Relaxed structures: NaMgSb

Films of NaMgSb were cut with (001), (100) or (101) faces. Each has the bulk's composition, and bare surfaces. The in-plane lattice was held at the bulk's, and all atoms relaxed.

The (001) surface of NaMgSb (P4/nmm), 7.6 Å film, relaxed in r2SCAN (VASP):
6
Lattice="4.6404 0 0 0 4.6404 0 0 0 18.4407" pbc="T T F"
Na 0 2.32 6.644
Sb 2.32 0 7.463
Mg 0 0 9.22
Mg 2.32 2.32 9.22
Sb 0 2.32 10.977
Na 2.32 0 11.797

The (001) surface of NaMgSb (P4/nmm), 7.6 Å film, relaxed in PBEsol (VASP):
6
Lattice="4.6104 0 0 0 4.6104 0 0 0 18.4407" pbc="T T F"
Na 0 2.305 6.648
Sb 2.305 0 7.443
Mg 0 0 9.22
Mg 2.305 2.305 9.22
Sb 0 2.305 10.997
Na 2.305 0 11.793

The (001) surface of NaMgSb (P4/nmm), 7.6 Å film, relaxed in LDA (CP2K):
6
Lattice="4.5727 0 0 0 4.5727 0 0 0 18.4407" pbc="T T F"
Na 0 2.286 6.629
Sb 2.286 0 7.442
Mg 0 0 9.22
Mg 2.286 2.286 9.22
Sb 0 2.286 10.999
Na 2.286 0 11.812

The (100) surface of NaMgSb (P4/nmm), 11.5 Å film, relaxed in r2SCAN (VASP):
15
Lattice="4.6404 0 0 0 7.6305 0 0 0 22.2208" pbc="T T F"
Sb 0 1.679 6.414
Mg 2.32 0.277 6.581
Na 0 4.72 6.835
Mg 0 0.048 8.737
Sb 2.32 5.892 8.736
Na 2.32 2.712 8.849
Sb 0 1.672 11.11
Na 0 4.871 11.11
Mg 2.32 7.602 11.11
Na 2.32 2.712 13.372
Mg 0 0.048 13.484
Sb 2.32 5.892 13.484
Na 0 4.72 15.386
Mg 2.32 0.277 15.64
Sb 0 1.679 15.807

The (100) surface of NaMgSb (P4/nmm), 11.5 Å film, relaxed in PBEsol (VASP):
15
Lattice="4.6104 0 0 0 7.623 0 0 0 22.2208" pbc="T T F"
Sb 0 1.685 6.417
Mg 2.305 0.252 6.596
Na 0 4.72 6.855
Mg 0 0.057 8.748
Na 2.305 2.694 8.843
Sb 2.305 5.873 8.755
Sb 0 1.697 11.11
Na 0 4.891 11.11
Mg 2.305 7.607 11.11
Na 2.305 2.694 13.378
Mg 0 0.057 13.472
Sb 2.305 5.873 13.466
Na 0 4.72 15.366
Mg 2.305 0.252 15.625
Sb 0 1.685 15.804

The (101) surface of NaMgSb (P4/nmm), 11.8 Å film, relaxed in r2SCAN (VASP):
18
Lattice="8.9307 0 0 0 4.6404 0 0 0 24.6625" pbc="T T F"
Sb 6.462 0 6.471
Mg 7.593 2.32 7.374
Na 4.442 2.32 7.594
Na 0.948 0 9.253
Mg 6.526 0 9.28
Sb 8.052 2.32 10.284
Sb 3.855 0 10.449
Mg 5.325 2.32 11.311
Na 1.811 2.32 12.005
Na 7.678 0 12.657
Mg 4.165 0 13.351
Sb 5.635 2.32 14.214
Sb 1.438 0 14.378
Mg 2.964 2.32 15.382
Na 8.542 2.32 15.41
Na 5.048 0 17.068
Mg 1.897 0 17.289
Sb 3.028 2.32 18.192

The (101) surface of NaMgSb (P4/nmm), 11.8 Å film, relaxed in PBEsol (VASP):
18
Lattice="8.9087 0 0 0 4.6104 0 0 0 24.6625" pbc="T T F"
Sb 6.386 0 6.478
Mg 7.558 2.305 7.385
Na 4.409 2.305 7.709
Na 0.943 0 9.239
Mg 6.504 0 9.287
Sb 8.037 2.305 10.295
Sb 3.826 0 10.451
Mg 5.315 2.305 11.317
Na 1.802 2.305 12.012
Na 7.665 0 12.65
Mg 4.152 0 13.346
Sb 5.641 2.305 14.211
Sb 1.429 0 14.367
Mg 2.963 2.305 15.375
Na 8.523 2.305 15.424
Na 5.058 0 16.954
Mg 1.908 0 17.277
Sb 3.081 2.305 18.185
